Relaxed structures: K2CdBr4

In K2CdBr4, a fraction x of the Br atoms was replaced by Cl. Every composition used one cell of 7 atoms with 4 of these sites, and the atoms and the lattice relaxed.

K2CdBr4 (C2/m), relaxed in PBEsol (our DFT code):
{"group": "C2/m", "cell": {"a": 13.446, "b": 4.199, "c": 8.665, "beta": 117.79}, "sites": [["Br", "4i", 0.0532, 0, 0.3414], ["Br", "4i", 0.154, 0.5, 0.0611], ["Cd", "2a", 0, 0, 0], ["K", "4i", 0.1545, 0.5, 0.6779]]}

K2CdBr4 (C2/m), relaxed in r2SCAN (our DFT code):
{"group": "C2/m", "cell": {"a": 13.661, "b": 4.24, "c": 8.765, "beta": 118.35}, "sites": [["Br", "4i", 0.0547, 0, 0.3418], ["Br", "4i", 0.1541, 0.5, 0.0631], ["Cd", "2a", 0, 0, 0], ["K", "4i", 0.1532, 0.5, 0.6788]]}

K2CdBr4 (C2/m), relaxed in vdW-DF2 (VASP):
{"group": "C2/m", "cell": {"a": 13.761, "b": 4.377, "c": 8.942, "beta": 118.4}, "sites": [["Br", "4i", 0.0609, 0, 0.3492], ["Br", "4i", 0.1578, 0.5, 0.0616], ["Cd", "2a", 0, 0, 0], ["K", "4i", 0.1554, 0.5, 0.6764]]}

K2CdBr4 (C2/m), relaxed in LDA (CP2K) (doubtful: it relaxed to a cell whose proportions differ from the given one's by over 8%):
{"group": "C2/m", "cell": {"a": 12.718, "b": 4.155, "c": 8.583, "beta": 116.84}, "sites": [["Br", "4i", 0.0605, 0, 0.3468], ["Br", "4i", 0.1583, 0.5, 0.0537], ["Cd", "2a", 0, 0, 0], ["K", "4i", 0.1582, 0.5, 0.6714]]}

K2CdBr3Cl (Cm), relaxed in PBEsol (our DFT code):
{"group": "Cm", "cell": {"a": 13.997, "b": 4.153, "c": 8.443, "beta": 119.19}, "sites": [["Br", "2a", 0.1541, 0.5, 0.0836], ["Br", "2a", 0.3454, 0, 0.9243], ["Br", "2a", 0.4569, 0.5, 0.6626], ["Cd", "2a", 0.0014, 0, 0.0087], ["Cl", "2a", 0.0381, 0, 0.3353], ["K", "2a", 0.1491, 0.5, 0.6703], ["K", "2a", 0.355, 0, 0.3153]]}

K2CdBr3Cl (Cm), relaxed in r2SCAN (our DFT code):
{"group": "Cm", "cell": {"a": 14.104, "b": 4.191, "c": 8.549, "beta": 119.45}, "sites": [["Br", "2a", 0.0455, 0, 0.3379], ["Br", "2a", 0.1552, 0.5, 0.0752], ["Br", "2a", 0.3453, 0, 0.9158], ["Cd", "2a", 0.4985, 0.5, 0.9915], ["Cl", "2a", 0.4599, 0.5, 0.6647], ["K", "2a", 0.1441, 0.5, 0.6843], ["K", "2a", 0.3514, 0, 0.3306]]}

K2CdBr2Cl2 (C2/m), relaxed in PBEsol (our DFT code):
{"group": "C2/m", "cell": {"a": 14.27, "b": 4.11, "c": 8.202, "beta": 119.8}, "sites": [["Br", "4i", 0.1549, 0.5, 0.0919], ["Cd", "2a", 0, 0, 0], ["Cl", "4i", 0.0334, 0, 0.3334], ["K", "4i", 0.1427, 0.5, 0.6751]]}

K2CdBr2Cl2 (C2/m), relaxed in r2SCAN (our DFT code):
{"group": "C2/m", "cell": {"a": 14.404, "b": 4.146, "c": 8.296, "beta": 120.06}, "sites": [["Br", "4i", 0.1556, 0.5, 0.0928], ["Cd", "2a", 0, 0, 0], ["Cl", "4i", 0.0346, 0, 0.3331], ["K", "4i", 0.142, 0.5, 0.6747]]}

K2CdBr2Cl2 (C2/m), relaxed in vdW-DF2 (VASP):
{"group": "C2/m", "cell": {"a": 14.605, "b": 4.254, "c": 8.435, "beta": 120.28}, "sites": [["Br", "4i", 0.16, 0.5, 0.0945], ["Cd", "2a", 0, 0, 0], ["Cl", "4i", 0.0379, 0, 0.3391], ["K", "4i", 0.1419, 0.5, 0.6734]]}

K2CdBr2Cl2 (C2/m), relaxed in LDA (CP2K):
{"group": "C2/m", "cell": {"a": 13.641, "b": 4.052, "c": 8.103, "beta": 118.7}, "sites": [["Br", "4i", 0.1588, 0.5, 0.0828], ["Cd", "2a", 0, 0, 0], ["Cl", "4i", 0.0375, 0, 0.3384], ["K", "4i", 0.143, 0.5, 0.6685]]}

K2CdBrCl3 (Cm), relaxed in PBEsol (our DFT code):
{"group": "Cm", "cell": {"a": 13.794, "b": 4.054, "c": 8.185, "beta": 119.46}, "sites": [["Br", "2a", 0.3461, 0, 0.9175], ["Cd", "2a", 0.0053, 0, 0.0031], ["Cl", "2a", 0.0434, 0, 0.3382], ["Cl", "2a", 0.1527, 0.5, 0.0797], ["Cl", "2a", 0.4623, 0.5, 0.6639], ["K", "2a", 0.1423, 0.5, 0.6783], ["K", "2a", 0.3479, 0, 0.3194]]}

K2CdBrCl3 (Cm), relaxed in r2SCAN (our DFT code):
{"group": "Cm", "cell": {"a": 13.763, "b": 4.089, "c": 8.288, "beta": 119.29}, "sites": [["Br", "2a", 0.3453, 0, 0.9213], ["Cd", "2a", 0.0052, 0, 0.0027], ["Cl", "2a", 0.0479, 0, 0.3391], ["Cl", "2a", 0.153, 0.5, 0.0761], ["Cl", "2a", 0.4592, 0.5, 0.663], ["K", "2a", 0.1421, 0.5, 0.676], ["K", "2a", 0.3474, 0, 0.3218]]}

K2CdCl4 (C2/m), relaxed in PBEsol (our DFT code) (doubtful: two programs disagree under PBEsol):
{"group": "C2/m", "cell": {"a": 13.014, "b": 3.998, "c": 8.18, "beta": 118.21}, "sites": [["Cd", "2a", 0, 0, 0], ["Cl", "4i", 0.0504, 0, 0.3406], ["Cl", "4i", 0.1526, 0.5, 0.0664], ["K", "4i", 0.1531, 0.5, 0.6811]]}

K2CdCl4 (C2/m), relaxed in LDA (CP2K) (doubtful: it relaxed to a cell whose proportions differ from the given one's by over 8%):
{"group": "C2/m", "cell": {"a": 12.04, "b": 3.962, "c": 8.094, "beta": 116.24}, "sites": [["Cd", "2a", 0, 0, 0], ["Cl", "4i", 0.0609, 0, 0.3469], ["Cl", "4i", 0.1578, 0.5, 0.0547], ["K", "4i", 0.1584, 0.5, 0.6722]]}
